Orthorhombic BaSnZr2O6 from first principles

BaSnZr2O6 was derived from BaSrHf2O6 (Cmcm; itself made from SrHfO3 by substitution) by replacing Hf by Zr, then replacing Sr by Sn.

r2SCAN: meta-GGA DFT (VASP), gave the structure
HSE06@PBE: hybrid DFT (GPAW), at the r2SCAN geometry
PBE: plane-wave DFT (VASP), relaxed for itself
MACE-MPA-0: machine-learned potential, relaxed for itself

Computing times, on virtual CPUs of a shared server
Method | k-points | One run
r2SCAN (VASP) | 4×4×3 | not given
r2SCAN (GPAW) | 4×4×3 | 17 min on 8 CPUs
PBE (VASP) | 4×4×3 | not given
MS2 (VASP) | 4×4×3 | not given
HSE06@PBE (GPAW) | 2×2×2 | 3.1 min on 8 CPUs
MACE-MPA-0 | n/a | under 1 s on 1 CPU
One run is the wall time to compute the 20-atom cell from scratch, at fixed geometry with those k-points, plus any analysis of its bands, orbitals and charges, which differs between methods.

Property | r2SCAN | HSE06@PBE | PBE | MACE-MPA-0
Band gap (eV) | 2.82 | 3.83 | 2.55 | n/a
Formation energy (eV/atom) | −3.141 | n/a | −2.873 | −2.960
Volume per atom (Å³) | 14.76 | n/a | 14.98 | 15.36
Bulk modulus (GPa) | n/a | n/a | n/a | 130
Harmonic-mean electron mass (m_e) | 0.670 | n/a | 0.637 | n/a
Harmonic-mean hole mass (m_e) | 0.69 | n/a | 0.68 | n/a

In r2SCAN the gap is indirect; the valence edge is mainly O p and Sn s; the conduction edge is mainly Zr d.

At 0 K, MACE-MPA-0 finds it unstable, with imaginary vibration at the zone centre (down to 68i cm⁻¹).

{"space_group": "Cmcm (No. 63)", "abc_angstrom": [8.419, 8.31, 8.439], "angles": [90, 90, 90], "sites": [["O", "8g", 0.2521, 0.2669, 0.25], ["O", "8f", 0, 0.2298, 0.5325], ["O", "8e", 0.2811, 0, 0], ["Sn", "4c", 0, 0.0692, 0.75], ["Ba", "4c", 0, 0.4935, 0.25], ["Zr", "8d", 0.25, 0.25, 0]]}